Relaxed structures: ZnTlGaO4

Biaxial strain was applied to ZnTlGaO4 in the (10-10) plane. Positive strain is tensile. The atoms and the rest of the lattice relaxed, so that the only stress is the imposed one.

ZnTlGaO4 (R3m), +0.75% biaxial strain in the (10-10) plane, relaxed in PBEsol (VASP):
{"group": "Cm", "cell": {"a": 5.811, "b": 3.41, "c": 8.931, "beta": 102.36}, "sites": [["Ga", "2a", 0.211, 0, 0.635], ["O", "2a", 0.1389, 0, 0.4093], ["O", "2a", 0.2067, 0.5, 0.1241], ["O", "2a", 0.2875, 0, 0.8578], ["O", "2a", 0.3741, 0.5, 0.6296], ["Tl", "2a", 0.4977, 0.5, 0.9927], ["Zn", "2a", 0.2839, 0.5, 0.3515]]}

ZnTlGaO4 (R3m), +1.5% biaxial strain in the (10-10) plane, relaxed in PBEsol (VASP):
{"group": "Cm", "cell": {"a": 5.76, "b": 3.435, "c": 8.985, "beta": 102.0}, "sites": [["Ga", "2a", 0.2104, 0, 0.6351], ["O", "2a", 0.1417, 0, 0.41], ["O", "2a", 0.2056, 0.5, 0.1243], ["O", "2a", 0.289, 0, 0.8574], ["O", "2a", 0.3717, 0.5, 0.6299], ["Tl", "2a", 0.4977, 0.5, 0.9924], ["Zn", "2a", 0.284, 0.5, 0.3509]]}

ZnTlGaO4 (R3m), +2.25% biaxial strain in the (10-10) plane, relaxed in PBEsol (VASP):
{"group": "Cm", "cell": {"a": 5.711, "b": 3.461, "c": 9.039, "beta": 101.64}, "sites": [["Ga", "2a", 0.2097, 0, 0.6351], ["O", "2a", 0.1444, 0, 0.4108], ["O", "2a", 0.2046, 0.5, 0.1245], ["O", "2a", 0.2903, 0, 0.857], ["O", "2a", 0.3692, 0.5, 0.6301], ["Tl", "2a", 0.4978, 0.5, 0.9921], ["Zn", "2a", 0.2841, 0.5, 0.3503]]}

ZnTlGaO4 (R3m), +2.25% biaxial strain in the (10-10) plane, other dimensions held, relaxed in PBEsol (VASP):
{"group": "Cm", "cell": {"a": 5.862, "b": 3.461, "c": 9.067, "beta": 102.45}, "sites": [["Ga", "2a", 0.2106, 0, 0.6352], ["O", "2a", 0.1395, 0, 0.4106], ["O", "2a", 0.2073, 0.5, 0.1236], ["O", "2a", 0.2879, 0, 0.8576], ["O", "2a", 0.3731, 0.5, 0.6292], ["Tl", "2a", 0.4981, 0.5, 0.9923], ["Zn", "2a", 0.2835, 0.5, 0.3517]]}
